Relaxed structures: AlAs

In AlAs, every As atom was replaced by N, P or Sb. Each began in the structure of AlAs, and the atoms and the lattice relaxed within its symmetry.

AlP (P63mc), held on the lattice of AlAs, relaxed in PBEsol (Quantum ESPRESSO):
{"group": "P6_3mc", "cell": {"a": 4.007, "c": 6.587}, "sites": [["Al", "2b", "1/3", "2/3", 0.0005], ["P", "2b", "1/3", "2/3", 0.3755]]}
